Trigonal Mn5SSeTe3 from first principles

This crystal was derived from Zn5SSeTe3 (R3m; itself made from ZnTe by substitution) by replacing Zn by Mn.

Method
Structure relaxed by r2SCAN in our DFT code. Also run on that structure: the hybrid HSE06 (our DFT code). Relaxed separately: PBEsol (our DFT code).

Computing times, on virtual CPUs of a shared AMD EPYC server
Method | k-points | One run
r2SCAN (our DFT code) | 9×9×9 | 3.3 min on 4 CPUs
r2SCAN (VASP) | 9×9×9 | not given
PBEsol (our DFT code) | 9×9×9 | 3.5 min on 2 CPUs
r2SCAN+rVV10 (our DFT code) | 9×9×9 | 84 s on 4 CPUs
HSE06 (our DFT code) | 5×5×5 | 66 s on 12 CPUs
PBEsol+DMFT (w2dynamics) | 10×10×10 | not given
One run is the wall time to compute the 10-atom cell from scratch, at fixed geometry with those k-points, plus any analysis of its bands, orbitals and charges, which differs between methods. DMFT's k-points and times are for primitive cells, which can have fewer atoms, and one run covers its bands and all the iterations of its loop.

Spin-orbit coupling is left out of the properties listed below, though the crystal holds Te. The formation energy's elemental references include antiferromagnetic fcc Mn and the S8 molecule. Bulk Mn5SSeTe3 was computed with parallel spins. At its relaxed geometry under PBEsol, the lower of two antiparallel starts ends about 245 meV per magnetic atom lower, so the moment, gap and stability given are not the ground state's.

Structure
The crystal is trigonal (R3m). Its primitive cell in fractional coordinates:
a, b, c = 4.33, 4.33, 17.984 Å; α, β, γ = 90°, 96.91°, 120°
S 0.4957 0.7478 0.2435
Mn 0.6143 0.3071 0.9214
Mn 0.8044 0.9022 0.7067
Mn 0.9946 0.4973 0.492
Mn 0.1841 0.092 0.2761
Mn 0.4045 0.7023 0.1068
Se 0.7099 0.3549 0.0648
Te 0.9073 0.9537 0.861
Te 0.0975 0.5488 0.6463
Te 0.2877 0.1439 0.4316

Properties
Method | Band gap (eV) | Formation energy (eV/atom) | Spin moment per atom (μB) | Volume per atom (Å³)
r2SCAN | 0.36 | −0.683 | 2.50 | 28.91
HSE06 | 1.03 | n/a | 2.50 | n/a
PBEsol | 0.00 | 0.020 | 2.40 | 26.80

In r2SCAN the valence edge is mainly Te p; the conduction edge is mainly Mn d. Dynamical mean-field theory (PBEsol+DMFT in w2dynamics; U = 6 eV and J = 0.76 eV on Mn d; a static U of 3 eV on S p and 3 eV on Se p and 2 eV on Te p) describes the paramagnet at 600 K. Such results depend on U and J, and a gap is typically 0.6 eV off. The paramagnet is an insulator, whose gap is set by a wide band with few states. It has a gap of about 1.9 eV and unscreened d moments of up to 4.8 μB.

Stability
At 0 K, the machine-learned potential MACE-MPA-0 finds no imaginary vibration in a supercell of 40 atoms.